Ti4Pt4Ge3Si (Amm2)

The starting structure is that of TiPtGe (F-43m), with 1/4 of the Ge replaced by Si in one ordered arrangement.

Method
Structure relaxed by r2SCAN in our DFT code. Also run on that structure: the hybrid HSE06 (VASP).

Computing times, on virtual CPUs of a shared AMD EPYC server
Method | k-points | One run
r2SCAN (our DFT code) | 6×4×4 | 84 s on 1 CPU
r2SCAN+SOC (our DFT code) | 6×4×4 | 2.1 min on 2 CPUs
TASK (GPAW) | 6×4×4 | not given
HSE06 (VASP) | 3×2×2 | not given
DD-RSH-CAM (our DFT code) | 3×2×2 | 78 s on 1 CPU
One run is the wall time to compute the 12-atom cell from scratch, at fixed geometry with those k-points, plus any analysis of its bands, orbitals and charges, which differs between methods. One run of DD-RSH-CAM (our DFT code) leaves out the run for its permittivity.

Spin-orbit coupling is left out of the properties listed below, though the crystal holds Pt. For the thermal conductivity, force constants were fitted to randomly displaced supercells, with k-meshes of their own, for the phonons' Boltzmann equation with three-phonon, four-phonon and isotope scattering. The crystal is perfect, ordered and at its 0 K volume, and conduction and scattering by electrons are left out. With r2SCAN or PBEsol, half of about 90 measured crystals came within a fifth and nine in ten within a factor of 2, not counting the softest and most anharmonic, for which no value is given. A random alloy can conduct several times less than an ordered one, and tens of times less if its masses differ widely. A learned potential lacks long-range dipole forces, and is typically 10 to 25% from DFT.

Structure
The crystal is orthorhombic (Amm2). Its primitive cell in extended XYZ format, in Å:
12
Lattice="4.1897 0 0 0 4.1915 5.9282 0 -4.1915 5.9282" pbc="T T T"
Si 2.095 0 8.894
Ti 0 -2.091 8.893
Ti 2.095 0 5.931
Ti 2.095 0 11.852
Ti 0 2.091 8.893
Ge 0 2.102 5.928
Ge 2.095 0 2.959
Ge 0 -2.102 5.928
Pt 2.095 2.061 7.433
Pt 0 0 10.33
Pt 0 0 4.448
Pt 2.095 -2.061 7.433

Properties
Band gap (eV): r2SCAN gives 1.08, HSE06 gives 1.66
Formation energy (eV/atom): r2SCAN gives −1.001
Volume per atom (Å³): r2SCAN gives 17.35
Mean lattice thermal conductivity at 300 K (W/(m K)): r2SCAN gives 21.9

In r2SCAN the gap is nearly direct; the valence edge is mainly Ti d; the conduction edge is mainly Ti d.

Stability
At 0 K, r2SCAN finds no imaginary vibration at the zone centre.